Hexagonal TaRu3Co2 from first principles

TaRu3Co2 was modelled from MoRu3Co2 (P-6m2; itself made from Ru by substitution) by replacing Mo by Ta.

r2SCAN: meta-GGA DFT (our DFT code), gave the structure
PBEsol: plane-wave DFT (our DFT code), relaxed for itself
PBEsol+SOC: plane-wave DFT (VASP), at the r2SCAN geometry
SevenNet-0: machine-learned potential, relaxed for itself

Computing times, on virtual CPUs of a shared AMD EPYC server
Method | k-points | One run
r2SCAN (our DFT code) | 15×15×3 | 2 min on 1 CPU
PBEsol (our DFT code) | 15×15×3 | 67 s on 1 CPU
PBEsol+SOC (VASP) | 15×15×3 | not given
r2SCAN+rVV10 (our DFT code) | 15×15×3 | 80 s on 1 CPU
rMS-RPBEl (VASP) | 15×15×3 | not given
SevenNet-0 | n/a | under 1 s on 1 CPU
PBEsol+DMFT (w2dynamics) | 24×24×4 | not given
One run is the wall time to compute the 6-atom cell from scratch, at fixed geometry with those k-points, plus any analysis of its bands, orbitals and charges, which differs between methods. DMFT's k-points and times are for primitive cells, which can have fewer atoms, and one run covers its bands and all the iterations of its loop.

r2SCAN tends to overstate a metal's moments. The density of states is a broadened average over interpolated bands, and can be 20% or more from the value at the Fermi level itself. The spins were started parallel, and another order may lie lower.

Property | r2SCAN | PBEsol | PBEsol+SOC | SevenNet-0
Formation energy (eV/atom) | 0.214 | 0.174 | n/a | 0.095
Spin moment per atom (μB) | 0.69 | 0.35 | 0.39 | n/a
Volume per atom (Å³) | 13.55 | 13.14 | n/a | 14.05
Bulk modulus (GPa) | n/a | 274 | n/a | 199
Density of states at E_F (states/eV per atom) | 1.07 | 1.13 | 1.20 | n/a
Shear modulus (GPa) | n/a | 90 | n/a | 32
Debye temperature from elasticity (K) | n/a | 379 | n/a | 232
Highest phonon at Γ (cm⁻¹) | 263 | 294 | n/a | 262

It has no band gap in r2SCAN, and the states at the Fermi level are mainly Ru d and Co d. The hybrid HSE06 in our DFT code has no result, as its electronic state failed the program's own checks. Dynamical mean-field theory (PBEsol+DMFT in w2dynamics; U = 7.3 eV and J = 0.88 eV on Co d; U = 4.7 eV and J = 0.62 eV on Ru d) describes the paramagnet at 600 K. Such results depend on U and J. The paramagnet is a Fermi liquid. It has a mass enhancement of 1.7 and no large unscreened d moment.

At 0 K, r2SCAN finds no imaginary vibration at the zone centre, though SevenNet-0 finds a vibration that is very soft or unstable. In r2SCAN it is unstable against its elements.

The crystal is hexagonal (P-6m2). Its primitive cell in extended XYZ format, in Å:
6
Lattice="2.7157 0 0 -1.3579 2.3519 0 0 0 12.7297" pbc="T T T"
Co 0 0 8.39
Co 0 0 4.34
Ta 0 0 0
Ru 0 1.568 10.394
Ru 0 1.568 2.335
Ru 0 1.568 6.365